Crystal record: Li2Pd3SSe8 (R-3m)

Li2Pd3SSe8 was modelled from Li2Pd3TeO8 (R-3m; itself made from Li2Ni3TeO8 by substitution) by replacing Te by S, then replacing O by Se.

Method
We optimised the atoms and lattice with plane-wave PBE, keeping the symmetry. For comparison we relaxed it with the machine-learned potential MACE-MPA-0.

Computing times, on virtual CPUs of a shared Intel Xeon (Granite Rapids) server
Method | k-points | One run
PBE | 5×5×5 | 2 min on 1 CPU
r2SCAN | 5×5×5 | 4 min on 2 CPUs
MACE-MPA-0 | n/a | under 1 s on 1 CPU
One run is the wall time to compute the 14-atom cell from scratch, at fixed geometry with those k-points, plus any analysis of its bands, orbitals and charges, which differs between methods.

The density of states is a broadened average over interpolated bands, and can be 20% or more from the value at the Fermi level itself. The formation energy's elemental references include the S8 molecule.

Structure
The crystal is trigonal (R-3m). Its primitive cell in extended XYZ format, in Å:
14
Lattice="3.8301 2.2113 6.0216 -3.8301 2.2113 6.0216 0 -4.4226 6.0216" pbc="T T T"
Li 0 0 2.216
Li 0 0 15.849
Se 0 0 4.717
Se 0 -2.021 7.43
Se -1.75 1.01 7.43
Se 1.75 1.01 7.43
Se -1.75 -1.01 10.635
Se 1.75 -1.01 10.635
Se 0 2.021 10.635
Se 0 0 13.348
Pd -1.915 -1.106 6.022
Pd 1.915 -1.106 6.022
Pd 0 2.211 6.022
S 0 0 9.032

Stability
At 0 K, MACE-MPA-0 finds no imaginary vibration at the zone centre.

Properties
Property | PBE | MACE-MPA-0
Formation energy (eV/atom) | −0.310 | −0.306
Volume per atom (Å³) | 21.86 | 22.08
Bulk modulus (GPa) | n/a | 41
Density of states within 0.4 eV of E_F (states/eV per atom) | 0.46 | n/a

It has no band gap in PBE, and the states at the Fermi level are mainly Se p and Pd d.